Relaxed structures from a DFT study of P on O's site in ZrO2 (Pca21)

They can include metastable forms and reference structures, such as a clean host or a free molecule. Learned potentials proposed many of the starting structures, and made any amorphous part.

A periodic cell (O63PZr32, charge +1), relaxed in r2SCAN:
96
Lattice="10.5722 0 0 5.2861 -10.1442 0 5.2861 0 -10.1948" pbc="T T T"
Zr 15.996 -3.862 -10.187
O 14.616 -9.941 -8.951
O 9.253 -4.779 -9.015
O 19.904 -9.949 -8.934
O 17.23 -5.27 -8.882
O 11.975 -5.223 -8.924
O 14.61 -4.859 -8.901
O 6.699 -0.178 -8.932
O 11.971 -0.181 -8.95
O 11.289 -8.004 -8.368
O 16.514 -7.972 -8.358
O 8.511 -7.264 -8.383
O 13.897 -7.26 -8.392
O 5.947 -2.862 -8.38
O 11.28 -2.857 -8.434
O 8.614 -2.155 -8.38
O 13.888 -2.177 -8.386
Zr 10.285 -6.288 -8.035
Zr 18.311 -8.981 -7.674
Zr 7.72 -3.866 -7.656
Zr 13.043 -3.838 -7.663
Zr 5.119 -1.16 -7.683
Zr 10.39 -1.17 -7.711
Zr 13.08 -8.95 -7.634
Zr 15.655 -6.249 -7.638
O 14.487 -9.956 -6.41
O 9.189 -9.902 -6.375
O 8.953 -4.935 -6.431
O 6.507 -0.231 -6.394
O 11.832 -0.229 -6.394
O 6.379 -5.232 -6.332
O 14.287 -4.947 -6.331
P 11.371 -5.789 -5.95
O 4.515 -2.219 -5.904
O 9.814 -2.153 -5.93
O 7.309 -7.965 -5.833
O 15.212 -7.312 -5.817
O 10.175 -7.04 -5.839
O 12.42 -2.972 -5.818
O 7.183 -2.863 -5.815
O 12.656 -8.174 -5.672
Zr 8.094 -1.162 -5.162
Zr 10.798 -9.014 -5.093
Zr 16.07 -9.006 -5.122
Zr 8.039 -6.214 -5.109
Zr 5.413 -3.865 -5.078
Zr 13.395 -1.21 -5.139
Zr 13.545 -6.39 -4.912
Zr 10.591 -3.638 -4.859
O 9.368 -9.993 -3.852
O 14.634 -9.956 -3.842
O 6.768 -5.259 -3.793
O 14.772 -4.962 -3.773
O 9.364 -4.928 -3.793
O 6.693 -0.225 -3.838
O 12.017 -0.202 -3.836
O 12.132 -5.236 -3.605
O 8.72 -7.308 -3.362
O 8.782 -2.287 -3.437
O 3.413 -2.243 -3.374
O 6.032 -7.963 -3.303
O 11.327 -7.948 -3.301
O 6.038 -2.873 -3.277
O 14.014 -7.3 -3.068
O 11.346 -2.811 -3.141
Zr 13.032 -8.992 -2.555
Zr 7.807 -8.944 -2.59
Zr 7.794 -3.873 -2.559
Zr 5.123 -1.188 -2.57
Zr 5.217 -6.284 -2.462
Zr 10.455 -6.251 -2.541
Zr 13.117 -3.869 -2.485
Zr 10.417 -1.109 -2.525
O 9.161 -9.944 -1.298
O 14.453 -9.915 -1.278
O 6.54 -5.215 -1.254
O 3.883 -4.909 -1.283
O 9.156 -4.867 -1.266
O 1.246 -0.171 -1.281
O 6.513 -0.184 -1.292
O 11.766 -5.245 -1.194
O 7.201 -7.901 -0.797
O 7.22 -2.835 -0.776
O 4.543 -2.188 -0.781
O 12.489 -7.956 -0.741
O 9.853 -7.25 -0.741
O 1.942 -2.887 -0.665
O 9.843 -2.155 -0.742
O 4.637 -7.163 -0.495
Zr 5.476 -8.964 -0.001
Zr 10.719 -8.945 -0.014
Zr 8.103 -6.234 -0.006
Zr 13.291 -6.227 -0.038
Zr 5.447 -3.839 -0.037
Zr 2.794 -1.165 -0.007
Zr 8.079 -1.159 -0.022

A periodic cell (O63PZr32, charge +3), relaxed in r2SCAN:
96
Lattice="10.5722 0 0 5.2861 -10.1442 0 5.2861 0 -10.1948" pbc="T T T"
Zr 13.402 -6.259 -10.164
O 19.882 -9.795 -8.965
O 11.876 -0.232 -8.953
O 14.567 -9.934 -8.932
O 11.757 -5.353 -8.856
O 17.234 -5.24 -8.932
O 9.237 -4.868 -8.92
O 14.683 -4.908 -8.883
O 6.678 -0.172 -8.942
O 16.536 -8.017 -8.386
O 8.5 -7.251 -8.35
O 13.913 -7.232 -8.369
O 11.239 -7.999 -8.344
O 11.121 -3.017 -8.311
O 16.306 -2.901 -8.27
O 8.531 -2.169 -8.349
O 13.816 -1.824 -8.33
Zr 18.284 -9.046 -7.67
Zr 13.048 -8.915 -7.652
Zr 10.174 -6.387 -7.686
Zr 10.315 -1.131 -7.66
Zr 5.17 -0.938 -7.707
Zr 15.743 -6.362 -7.616
P 11.878 -4.265 -7.601
Zr 7.722 -3.901 -7.62
Zr 14.222 -3.494 -7.395
O 9.176 -9.955 -6.375
O 14.428 -9.973 -6.389
O 11.791 -0.241 -6.389
O 6.519 -0.141 -6.354
O 6.51 -5.297 -6.328
O 9.091 -4.894 -6.338
O 14.54 -5.051 -6.172
O 12.472 -7.855 -5.871
O 4.559 -2.292 -5.904
O 7.24 -8.001 -5.836
O 15.177 -7.399 -5.842
O 9.884 -7.216 -5.801
O 7.211 -2.895 -5.773
O 12.535 -2.933 -5.829
O 9.856 -2.171 -5.833
Zr 16.055 -9.037 -5.087
Zr 10.732 -8.94 -5.078
Zr 8.071 -6.293 -5.078
Zr 10.65 -3.842 -5.064
Zr 8.081 -1.186 -5.093
Zr 13.361 -1.207 -5.106
Zr 13.525 -6.413 -4.937
Zr 5.555 -3.952 -4.937
O 12.014 -5.25 -4.061
O 9.349 -9.976 -3.835
O 14.634 -9.982 -3.828
O 9.361 -4.896 -3.784
O 6.689 -0.201 -3.825
O 12.005 -0.234 -3.818
O 6.764 -5.27 -3.744
O 14.709 -4.947 -3.705
O 6.016 -7.978 -3.278
O 11.331 -7.936 -3.305
O 8.663 -7.304 -3.289
O 11.274 -2.906 -3.262
O 3.38 -2.234 -3.313
O 8.651 -2.204 -3.275
O 13.986 -7.313 -3.186
O 6.019 -2.893 -3.199
Zr 7.773 -8.979 -2.56
Zr 10.388 -6.29 -2.576
Zr 13.053 -3.915 -2.622
Zr 5.107 -1.175 -2.557
Zr 13.039 -9.018 -2.531
Zr 5.195 -6.306 -2.454
Zr 7.805 -3.863 -2.472
Zr 10.408 -1.192 -2.538
O 11.806 -5.284 -1.371
O 9.149 -9.96 -1.285
O 14.451 -9.955 -1.289
O 3.837 -4.873 -1.265
O 1.23 -0.192 -1.28
O 6.499 -0.194 -1.294
O 6.52 -5.252 -1.203
O 9.168 -4.883 -1.227
O 12.477 -7.974 -0.729
O 7.205 -7.911 -0.744
O 9.833 -7.252 -0.737
O 1.911 -2.901 -0.728
O 7.175 -2.885 -0.656
O 4.549 -2.169 -0.709
O 9.826 -2.202 -0.707
O 4.563 -7.212 -0.638
Zr 5.329 -3.908 -0.089
Zr 10.746 -3.912 -0.068
Zr 10.705 -8.979 -0.029
Zr 5.452 -8.934 -0.046
Zr 13.306 -6.241 -0.033
Zr 2.776 -1.187 -0.026
Zr 8.057 -1.161 -0.034

A periodic cell (O63PZr32, atomic moments summing to 0.7 μB), relaxed in r2SCAN:
96
Lattice="10.5722 0 0 5.2861 -10.1442 0 5.2861 0 -10.1948" pbc="T T T"
Zr 15.998 -3.863 -10.19
O 11.966 -5.233 -8.954
O 9.256 -4.804 -9.01
O 14.616 -9.944 -8.939
O 19.912 -9.946 -8.932
O 17.234 -5.27 -8.907
O 14.608 -4.866 -8.912
O 6.705 -0.19 -8.928
O 11.977 -0.182 -8.939
O 11.287 -8.011 -8.387
O 16.506 -7.982 -8.357
O 8.475 -7.271 -8.406
O 13.899 -7.254 -8.379
O 5.957 -2.88 -8.367
O 11.291 -2.856 -8.428
O 8.623 -2.165 -8.374
O 13.901 -2.17 -8.379
Zr 10.25 -6.33 -7.977
Zr 18.309 -8.991 -7.651
Zr 15.683 -6.245 -7.656
Zr 7.745 -3.882 -7.66
Zr 13.055 -3.859 -7.651
Zr 5.118 -1.171 -7.665
Zr 10.394 -1.176 -7.697
Zr 13.067 -8.945 -7.626
O 9.149 -9.964 -6.387
O 14.464 -9.954 -6.4
O 6.466 -5.266 -6.362
O 9.032 -4.898 -6.418
O 6.495 -0.205 -6.389
O 11.802 -0.218 -6.389
O 14.438 -4.885 -6.338
P 11.632 -5.596 -6.171
O 9.887 -7.282 -5.917
O 4.568 -2.201 -5.851
O 9.832 -2.138 -5.889
O 7.243 -7.985 -5.819
O 15.21 -7.3 -5.828
O 7.21 -2.868 -5.822
O 12.473 -2.884 -5.818
O 12.634 -8.134 -5.658
Zr 16.054 -9.009 -5.117
Zr 10.751 -8.95 -5.118
Zr 8.103 -6.255 -5.146
Zr 5.457 -3.89 -5.103
Zr 8.076 -1.155 -5.141
Zr 13.401 -1.198 -5.123
Zr 13.583 -6.359 -4.937
Zr 10.635 -3.691 -4.935
O 9.365 -9.965 -3.839
O 14.625 -9.951 -3.836
O 6.767 -5.273 -3.816
O 9.372 -4.912 -3.814
O 14.755 -4.937 -3.778
O 6.695 -0.233 -3.821
O 12.005 -0.199 -3.833
O 12.095 -5.24 -3.649
O 8.723 -2.243 -3.375
O 6.009 -7.975 -3.278
O 11.296 -7.954 -3.282
O 8.687 -7.28 -3.314
O 6.022 -2.886 -3.27
O 3.391 -2.212 -3.321
O 11.322 -2.828 -3.174
O 13.991 -7.285 -3.082
Zr 13.02 -8.991 -2.561
Zr 7.797 -8.947 -2.585
Zr 10.447 -6.245 -2.553
Zr 7.785 -3.884 -2.574
Zr 5.129 -1.185 -2.574
Zr 5.21 -6.278 -2.478
Zr 13.098 -3.874 -2.507
Zr 10.405 -1.13 -2.538
O 9.156 -9.942 -1.289
O 14.442 -9.925 -1.28
O 6.537 -5.224 -1.268
O 3.88 -4.898 -1.29
O 9.155 -4.866 -1.274
O 1.241 -0.184 -1.283
O 6.507 -0.184 -1.28
O 11.77 -5.24 -1.216
O 7.21 -7.919 -0.776
O 7.226 -2.849 -0.766
O 4.561 -2.177 -0.754
O 12.485 -7.956 -0.745
O 9.862 -7.245 -0.726
O 1.943 -2.889 -0.675
O 9.855 -2.155 -0.73
O 4.627 -7.183 -0.534
Zr 13.299 -6.231 -0.06
Zr 5.471 -8.977 -0.009
Zr 10.719 -8.946 -0.009
Zr 8.099 -6.239 -0.008
Zr 5.452 -3.849 -0.029
Zr 2.8 -1.169 -0.008
Zr 8.081 -1.168 -0.012

A periodic cell (O63PZr32, charge +2, atomic moments summing to 0.7 μB), relaxed in r2SCAN:
96
Lattice="10.5722 0 0 5.2861 -10.1442 0 5.2861 0 -10.1948" pbc="T T T"
Zr 10.753 -8.939 -10.164
Zr 13.373 -6.222 -10.166
O 14.611 -9.931 -8.951
O 9.262 -4.794 -9.025
O 19.906 -9.95 -8.929
O 17.236 -5.267 -8.932
O 14.613 -4.838 -8.917
O 6.704 -0.16 -8.922
O 11.969 -0.179 -8.948
O 11.964 -5.231 -8.827
O 16.542 -7.963 -8.372
O 8.558 -7.274 -8.4
O 13.899 -7.246 -8.362
O 5.96 -2.853 -8.427
O 11.295 -2.852 -8.421
O 8.622 -2.163 -8.398
O 13.892 -2.159 -8.378
O 11.266 -7.97 -8.31
Zr 10.25 -6.239 -7.941
Zr 18.318 -8.985 -7.675
Zr 15.676 -6.238 -7.681
Zr 7.713 -3.861 -7.674
Zr 5.129 -1.161 -7.689
Zr 10.389 -1.157 -7.725
Zr 13.076 -8.947 -7.637
Zr 13.068 -3.799 -7.626
O 8.944 -5.036 -6.508
O 14.489 -9.95 -6.409
O 9.207 -9.897 -6.368
O 6.515 -0.238 -6.386
O 11.841 -0.241 -6.39
O 6.381 -5.234 -6.346
O 14.32 -4.952 -6.344
O 9.791 -2.153 -5.971
O 15.265 -7.337 -5.856
O 4.506 -2.235 -5.92
O 7.337 -7.979 -5.828
O 12.401 -2.975 -5.775
O 7.192 -2.878 -5.835
O 12.658 -8.17 -5.651
O 10.25 -6.98 -5.662
P 11.383 -5.743 -5.746
Zr 8.087 -1.155 -5.174
Zr 10.801 -9.038 -5.068
Zr 16.085 -9.038 -5.114
Zr 8.002 -6.215 -5.098
Zr 5.415 -3.863 -5.085
Zr 13.405 -1.207 -5.133
Zr 13.647 -6.449 -4.975
Zr 10.523 -3.553 -4.795
O 9.36 -10.008 -3.84
O 14.631 -9.973 -3.839
O 6.73 -5.266 -3.782
O 12.004 -5.308 -3.815
O 14.732 -4.959 -3.785
O 9.315 -4.936 -3.815
O 6.697 -0.235 -3.833
O 12.013 -0.224 -3.821
O 8.832 -2.337 -3.494
O 3.416 -2.266 -3.364
O 6.014 -7.973 -3.301
O 8.671 -7.311 -3.335
O 6.049 -2.867 -3.292
O 11.285 -7.997 -3.241
O 13.994 -7.286 -3.087
O 11.355 -2.827 -3.105
Zr 7.786 -8.959 -2.562
Zr 7.779 -3.879 -2.556
Zr 13.112 -3.913 -2.551
Zr 5.124 -1.196 -2.552
Zr 13.029 -8.989 -2.547
Zr 5.209 -6.286 -2.453
Zr 10.379 -6.299 -2.535
Zr 10.413 -1.097 -2.496
O 9.148 -9.956 -1.292
O 14.447 -9.922 -1.271
O 11.79 -5.265 -1.303
O 3.879 -4.891 -1.3
O 9.151 -4.879 -1.275
O 1.228 -0.161 -1.26
O 6.513 -0.186 -1.287
O 6.534 -5.218 -1.217
O 7.197 -7.899 -0.765
O 7.221 -2.833 -0.785
O 4.562 -2.176 -0.756
O 9.835 -2.167 -0.751
O 12.495 -7.964 -0.733
O 9.835 -7.246 -0.716
O 1.964 -2.909 -0.709
O 4.624 -7.173 -0.548
Zr 13.305 -6.232 -0.066
Zr 10.723 -8.948 -0.014
Zr 10.727 -3.874 -0.04
Zr 5.45 -3.825 -0.016
Zr 2.784 -1.182 -0.008
Zr 8.074 -1.159 -0.017

A periodic cell (O63PZr32, charge +5), relaxed in r2SCAN:
96
Lattice="10.5722 0 0 5.2861 -10.1442 0 5.2861 0 -10.1948" pbc="T T T"
Zr 10.733 -8.954 -10.156
Zr 16.026 -8.947 -10.184
Zr 13.362 -6.234 -10.135
Zr 8.071 -1.097 -10.147
O 17.203 -5.262 -9.007
O 9.213 -4.716 -9.038
O 14.597 -9.897 -8.923
O 19.905 -9.929 -8.899
O 14.603 -4.836 -8.903
O 6.69 -0.144 -8.904
O 11.975 -0.141 -8.932
O 11.943 -5.182 -8.833
O 11.313 -2.774 -8.49
O 8.516 -7.21 -8.38
O 5.964 -2.868 -8.384
O 13.924 -2.151 -8.401
O 8.641 -2.122 -8.389
O 16.53 -7.952 -8.346
O 11.265 -7.944 -8.315
O 13.903 -7.212 -8.326
Zr 10.22 -6.194 -8.038
Zr 13.068 -8.929 -7.693
Zr 15.704 -6.219 -7.678
Zr 7.729 -3.842 -7.704
Zr 13.088 -3.779 -7.666
Zr 5.134 -1.155 -7.665
Zr 10.406 -1.128 -7.699
Zr 18.315 -8.956 -7.639
O 14.424 -9.842 -6.357
O 6.503 -5.225 -6.373
O 9.224 -4.95 -6.428
O 11.811 -0.211 -6.378
O 6.532 -0.109 -6.356
O 9.15 -9.957 -6.335
O 14.379 -4.898 -6.333
P 11.367 -6.503 -5.883
O 12.355 -3.023 -5.863
O 7.232 -2.841 -5.879
O 4.53 -2.214 -5.918
O 9.831 -2.086 -5.944
O 7.297 -7.962 -5.786
O 12.422 -7.687 -5.763
O 15.246 -7.3 -5.799
O 10.016 -7.265 -5.617
Zr 13.343 -1.274 -5.153
Zr 8.114 -1.136 -5.164
Zr 16.091 -9.036 -5.069
Zr 8.04 -6.209 -5.087
Zr 5.499 -3.802 -5.099
Zr 10.669 -9.201 -4.975
Zr 13.884 -6.257 -4.842
Zr 10.498 -3.577 -4.84
O 11.752 -5.583 -4.669
O 9.327 -10.051 -3.782
O 14.625 -9.987 -3.804
O 6.774 -5.263 -3.769
O 9.374 -4.969 -3.776
O 6.718 -0.228 -3.818
O 12.009 -0.248 -3.814
O 14.813 -4.894 -3.72
O 8.921 -2.394 -3.552
O 3.484 -2.261 -3.462
O 11.292 -8.007 -3.263
O 8.633 -7.322 -3.281
O 6.132 -2.827 -3.344
O 5.991 -8.004 -3.24
O 11.462 -2.919 -3.195
O 14.01 -7.248 -3.068
Zr 7.762 -8.984 -2.526
Zr 13.041 -8.986 -2.523
Zr 10.337 -6.371 -2.481
Zr 7.82 -3.878 -2.548
Zr 5.159 -1.217 -2.535
Zr 10.433 -1.153 -2.513
Zr 5.288 -6.304 -2.362
Zr 13.296 -3.612 -2.223
O 11.854 -5.2 -1.513
O 14.463 -9.926 -1.26
O 3.932 -4.956 -1.274
O 6.513 -0.18 -1.268
O 9.182 -9.973 -1.25
O 6.574 -5.194 -1.191
O 9.149 -4.897 -1.242
O 1.234 -0.191 -1.246
O 4.334 -2.372 -0.976
O 12.477 -7.944 -0.755
O 7.145 -2.765 -0.837
O 9.781 -2.211 -0.81
O 7.189 -7.907 -0.744
O 9.838 -7.235 -0.679
O 1.858 -2.827 -0.587
O 4.64 -7.143 -0.447
Zr 13.276 -6.225 -0.108
Zr 10.678 -3.896 -0.045
Zr 5.484 -3.809 -0.019
Zr 8.078 -1.134 -0.004

A periodic cell (O63PZr32, charge +4, atomic moments summing to 0.7 μB), relaxed in r2SCAN:
96
Lattice="10.5722 0 0 5.2861 -10.1442 0 5.2861 0 -10.1948" pbc="T T T"
Zr 10.73 -8.959 -10.166
Zr 8.075 -1.108 -10.155
Zr 13.364 -6.249 -10.143
O 17.218 -5.265 -9.003
O 9.229 -4.757 -9.009
O 14.598 -9.902 -8.93
O 19.907 -9.949 -8.905
O 14.604 -4.853 -8.917
O 6.691 -0.159 -8.905
O 11.97 -0.163 -8.931
O 11.941 -5.209 -8.826
O 11.3 -2.805 -8.456
O 16.543 -7.961 -8.358
O 8.538 -7.229 -8.374
O 5.956 -2.887 -8.365
O 13.905 -2.167 -8.354
O 8.645 -2.13 -8.385
O 11.269 -7.94 -8.32
O 13.904 -7.211 -8.306
Zr 10.226 -6.209 -7.946
Zr 13.059 -8.934 -7.689
Zr 15.726 -6.223 -7.695
Zr 7.738 -3.849 -7.705
Zr 5.133 -1.171 -7.657
Zr 10.403 -1.137 -7.7
Zr 18.313 -8.971 -7.647
Zr 13.08 -3.817 -7.642
O 14.424 -9.847 -6.364
O 6.555 -5.243 -6.392
O 9.234 -4.905 -6.405
O 14.518 -4.823 -6.358
O 11.81 -0.219 -6.377
O 6.524 -0.121 -6.366
O 9.148 -9.95 -6.35
O 7.238 -2.844 -5.873
O 4.552 -2.173 -5.853
O 9.846 -2.074 -5.917
O 7.307 -7.978 -5.786
O 15.27 -7.285 -5.823
P 11.526 -6.415 -5.81
O 12.368 -3.07 -5.817
O 12.407 -7.793 -5.68
O 10.051 -7.214 -5.668
Zr 8.104 -1.126 -5.161
Zr 16.079 -9.024 -5.076
Zr 8.054 -6.221 -5.099
Zr 5.514 -3.82 -5.116
Zr 13.344 -1.264 -5.149
Zr 10.665 -9.153 -5.006
Zr 13.848 -6.213 -4.939
Zr 10.473 -3.586 -4.812
O 11.629 -5.627 -4.402
O 9.303 -10.019 -3.807
O 14.617 -9.981 -3.812
O 6.715 -5.275 -3.802
O 9.283 -4.94 -3.77
O 6.706 -0.224 -3.831
O 11.985 -0.248 -3.817
O 14.727 -4.824 -3.724
O 8.895 -2.387 -3.531
O 3.42 -2.195 -3.402
O 8.616 -7.306 -3.284
O 6.104 -2.834 -3.32
O 11.224 -8.066 -3.186
O 5.979 -8.005 -3.236
O 11.425 -2.935 -3.15
O 13.96 -7.234 -3.107
Zr 5.141 -1.192 -2.554
Zr 7.756 -8.982 -2.535
Zr 13.035 -8.97 -2.535
Zr 10.34 -6.346 -2.518
Zr 7.776 -3.899 -2.544
Zr 10.415 -1.153 -2.509
Zr 5.214 -6.29 -2.426
Zr 13.288 -3.637 -2.246
O 11.849 -5.215 -1.478
O 9.179 -9.977 -1.263
O 14.45 -9.948 -1.269
O 9.142 -4.902 -1.252
O 1.232 -0.201 -1.25
O 6.512 -0.208 -1.267
O 6.551 -5.234 -1.211
O 3.926 -4.954 -1.248
O 4.362 -2.368 -0.959
O 7.168 -2.813 -0.79
O 9.8 -2.207 -0.774
O 7.218 -7.951 -0.711
O 12.495 -7.972 -0.732
O 9.851 -7.231 -0.672
O 1.882 -2.852 -0.568
O 4.619 -7.197 -0.534
Zr 13.294 -6.247 -0.093
Zr 10.681 -3.91 -0.052
Zr 10.739 -8.948 -0.008
Zr 5.479 -3.838 -0.01
Zr 8.077 -1.153 0

A periodic cell (O63PZr32, charge +5), relaxed in r2SCAN:
96
Lattice="10.5722 0 0 5.2861 -10.1442 0 5.2861 0 -10.1948" pbc="T T T"
O 11.94 -5.312 -8.929
O 17.278 -5.256 -8.922
O 9.3 -4.876 -8.941
O 14.625 -4.8 -8.942
O 12.097 -0.158 -8.9
O 14.65 -9.948 -8.847
O 9.889 -9.871 -8.68
O 6.054 -2.842 -8.565
O 11.519 -8.042 -8.503
O 14.027 -7.158 -8.512
O 8.667 -2.19 -8.454
O 16.596 -7.909 -8.422
O 8.769 -7.38 -8.39
O 11.305 -2.877 -8.449
O 13.953 -2.183 -8.358
Zr 15.719 -6.169 -7.714
Zr 10.33 -6.118 -7.652
Zr 13.003 -3.933 -7.66
Zr 7.749 -3.841 -7.705
P 10.753 -9.069 -7.566
Zr 10.42 -1.252 -7.598
Zr 18.207 -8.921 -7.539
Zr 13.588 -8.695 -7.357
Zr 5.075 -1.635 -7.362
O 6.605 -0.052 -7.384
O 11.776 -5.266 -6.39
O 6.506 -5.202 -6.365
O 14.422 -4.975 -6.378
O 9.106 -4.825 -6.423
O 11.691 -0.165 -6.289
O 3.738 -0.007 -6.328
O 14.429 -10.1 -6.19
O 14.962 -7.51 -6.106
O 6.911 -2.605 -6.099
O 12.388 -2.871 -5.91
O 9.748 -2.322 -5.888
O 12.39 -7.98 -5.824
O 17.682 -7.916 -5.807
O 9.817 -7.056 -5.808
O 4.374 -2.376 -5.678
Zr 13.319 -6.278 -5.091
Zr 8.057 -6.214 -5.132
Zr 10.716 -3.926 -5.095
Zr 15.968 -8.99 -4.962
Zr 5.428 -3.987 -5.042
Zr 8.115 -1.327 -4.966
Zr 13.238 -1.246 -5.021
Zr 10.472 -8.722 -4.912
O 6.63 -0.145 -4.068
O 9.295 -10.019 -3.795
O 6.678 -5.304 -3.808
O 11.969 -5.292 -3.833
O 9.286 -4.911 -3.831
O 14.602 -4.931 -3.832
O 14.635 -10.044 -3.686
O 11.97 -0.193 -3.701
O 8.788 -7.442 -3.484
O 14.01 -7.371 -3.419
O 6.091 -2.858 -3.388
O 11.293 -2.884 -3.327
O 8.688 -2.256 -3.262
O 6.021 -7.973 -3.212
O 11.352 -7.932 -3.231
O 3.354 -2.223 -3.227
Zr 13.055 -9.008 -2.585
Zr 5.104 -6.251 -2.571
Zr 10.4 -6.244 -2.555
Zr 13.048 -3.914 -2.559
Zr 5.137 -1.2 -2.632
Zr 7.823 -8.973 -2.528
Zr 7.755 -3.942 -2.547
Zr 10.456 -1.25 -2.456
O 6.537 -0.237 -1.351
O 9.206 -9.97 -1.252
O 6.497 -5.257 -1.29
O 11.799 -5.301 -1.285
O 3.846 -4.907 -1.282
O 9.161 -4.908 -1.304
O 14.437 -9.953 -1.143
O 1.272 -0.229 -1.068
O 12.515 -7.979 -0.763
O 7.195 -7.9 -0.807
O 9.835 -7.303 -0.806
O 4.522 -7.224 -0.803
O 1.919 -2.884 -0.793
O 7.195 -2.907 -0.76
O 4.59 -2.226 -0.8
O 9.812 -2.229 -0.735
Zr 5.433 -8.848 -0.244
Zr 10.74 -3.909 -0.075
Zr 2.955 -1.288 -0.062
Zr 10.769 -8.968 -0.038
Zr 13.327 -6.277 -0.018
Zr 8.107 -6.23 -0.049
Zr 5.434 -3.934 -0.03
Zr 8.044 -1.284 -0.013

A periodic cell (O63PZr32, charge +2, atomic moments summing to 0.7 μB), relaxed in r2SCAN:
96
Lattice="10.5722 0 0 5.2861 -10.1442 0 5.2861 0 -10.1948" pbc="T T T"
O 6.738 -0.127 -8.977
O 14.728 -9.995 -8.906
O 11.94 -5.284 -8.906
O 17.238 -5.266 -8.933
O 14.597 -4.866 -8.923
O 9.282 -4.781 -8.941
O 12.115 -0.135 -8.93
O 9.582 -9.549 -8.768
O 16.54 -7.937 -8.354
O 13.829 -7.295 -8.377
O 5.978 -2.88 -8.379
O 11.313 -2.877 -8.429
O 13.951 -2.074 -8.397
O 8.607 -7.155 -8.259
O 8.622 -2.144 -8.321
P 10.625 -8.446 -8.037
Zr 7.71 -3.855 -7.671
Zr 13.073 -3.849 -7.666
Zr 13.206 -9.074 -7.61
Zr 18.233 -8.904 -7.569
Zr 15.658 -6.234 -7.647
Zr 10.325 -5.962 -7.586
Zr 5.168 -1.237 -7.581
Zr 10.459 -1.223 -7.628
O 9.114 -9.989 -6.36
O 6.495 -5.275 -6.388
O 11.802 -5.189 -6.362
O 14.419 -4.884 -6.376
O 9.144 -4.785 -6.366
O 11.765 -0.145 -6.375
O 14.479 -9.982 -6.327
O 6.608 -0.317 -6.34
O 12.533 -7.968 -5.876
O 12.501 -2.836 -5.882
O 15.148 -7.265 -5.829
O 7.226 -2.932 -5.799
O 4.592 -2.211 -5.841
O 9.891 -2.178 -5.796
O 7.207 -7.958 -5.74
O 9.884 -7.122 -5.706
Zr 10.756 -8.94 -5.19
Zr 13.37 -6.263 -5.105
Zr 8.095 -6.241 -5.091
Zr 5.447 -3.916 -5.095
Zr 10.757 -3.861 -5.051
Zr 8.094 -1.234 -5.069
Zr 13.372 -1.18 -5.098
Zr 15.995 -8.956 -5.045
O 11.998 -0.193 -3.858
O 14.627 -9.981 -3.793
O 9.374 -9.941 -3.848
O 6.685 -5.296 -3.825
O 12.009 -5.253 -3.822
O 9.344 -4.871 -3.821
O 14.632 -4.895 -3.826
O 6.702 -0.179 -3.831
O 11.3 -7.952 -3.313
O 13.938 -7.285 -3.306
O 6.006 -2.898 -3.282
O 11.312 -2.889 -3.264
O 3.365 -2.188 -3.289
O 5.965 -8.031 -3.156
O 8.621 -7.235 -3.248
O 8.643 -2.217 -3.244
Zr 7.837 -8.986 -2.61
Zr 13.039 -8.965 -2.57
Zr 5.114 -6.265 -2.564
Zr 10.419 -6.273 -2.573
Zr 7.764 -3.935 -2.579
Zr 13.08 -3.892 -2.55
Zr 5.138 -1.18 -2.589
Zr 10.41 -1.221 -2.572
O 1.305 -0.273 -1.361
O 9.183 -9.948 -1.275
O 6.518 -5.281 -1.279
O 11.807 -5.273 -1.288
O 3.872 -4.904 -1.281
O 9.161 -4.879 -1.276
O 6.514 -0.207 -1.283
O 14.441 -9.982 -1.241
O 7.254 -7.965 -0.75
O 12.512 -7.953 -0.732
O 4.556 -7.252 -0.73
O 9.877 -7.252 -0.714
O 1.956 -2.915 -0.693
O 7.219 -2.911 -0.748
O 4.587 -2.203 -0.746
O 9.879 -2.179 -0.71
Zr 5.523 -8.971 -0.327
Zr 5.44 -3.907 -0.056
Zr 8.051 -1.262 -0.063
Zr 10.759 -8.961 -0.018
Zr 8.096 -6.259 -0.018
Zr 13.347 -6.247 -0.019
Zr 10.735 -3.91 -0.037
Zr 2.847 -1.207 -0.022
